WSnS4 (Pmmn)

The starting structure is that of WS2 (P6_3/mmc), with 1/2 of the W replaced by Sn in one ordered arrangement.

Method
Structure relaxed by r2SCAN+rVV10 in our DFT code. Also run on that structure: the hybrid HSE06 (our DFT code) and the hybrid HISS (our DFT code). Relaxed separately: rVV10 (our DFT code).

Computing times, on virtual CPUs of a shared AMD EPYC server
Method | k-points | One run
r2SCAN+rVV10 (our DFT code) | 10×3×5 | 75 s on 1 CPU
r2SCAN+rVV10 (VASP) | 10×3×5 | not given
rVV10 (our DFT code) | 10×3×5 | 44 s on 1 CPU
r2SCAN+rVV10+SOC (our DFT code) | 10×3×5 | 2.6 min on 2 CPUs
HSE06 (our DFT code) | 10×3×5 | 79 s on 6 CPUs
HISS (our DFT code) | 10×3×5 | 76 s on 6 CPUs
One run is the wall time to compute the 12-atom cell from scratch, at fixed geometry with those k-points, plus any analysis of its bands, orbitals and charges, which differs between methods.

The formation energy's elemental references include the S8 molecule. HSE06 tends to make a metal's bands too wide and its moments too large, so a GGA is often nearer to measurement. HISS tends to make a metal's bands too wide and its moments too large, so a GGA is often nearer to measurement. HISS is a doubly range-separated hybrid on PBE, with exact exchange only at middle range. The density of states is a broadened average over interpolated bands, and can be 20% or more from the value at the Fermi level itself.

Structure
The crystal is orthorhombic, Pmmn (No. 59, origin choice 1), with a = 3.363 Å, b = 11.973 Å, c = 6.245 Å. Its sites are S 4e (0, 0.1263, 0.450), 4e (0, 0.3700, 0.116); Sn 2a (0, 0, 0.087); W 2b (0, 1/2, 0.408).

Properties
Property | Method and value
Formation energy (eV/atom) | r2SCAN+rVV10 gives −0.442, rVV10 gives −0.419
Volume per atom (Å³) | r2SCAN+rVV10 gives 20.95, rVV10 gives 21.91
Bulk modulus (GPa) | rVV10 gives 38
Density of states within 0.4 eV of E_F (states/eV per atom) | r2SCAN+rVV10 gives 0.31, HSE06 gives 0.22, rVV10 gives 0.39, HISS gives 0.19
Shear modulus (GPa) | rVV10 gives 17
Highest phonon at Γ (cm⁻¹) | rVV10 gives 377

It has no band gap in r2SCAN+rVV10, and the states at the Fermi level are mainly W d and S p. It has none in HSE06 or HISS either.

Stability
At 0 K, rVV10 finds no imaginary vibration at the zone centre.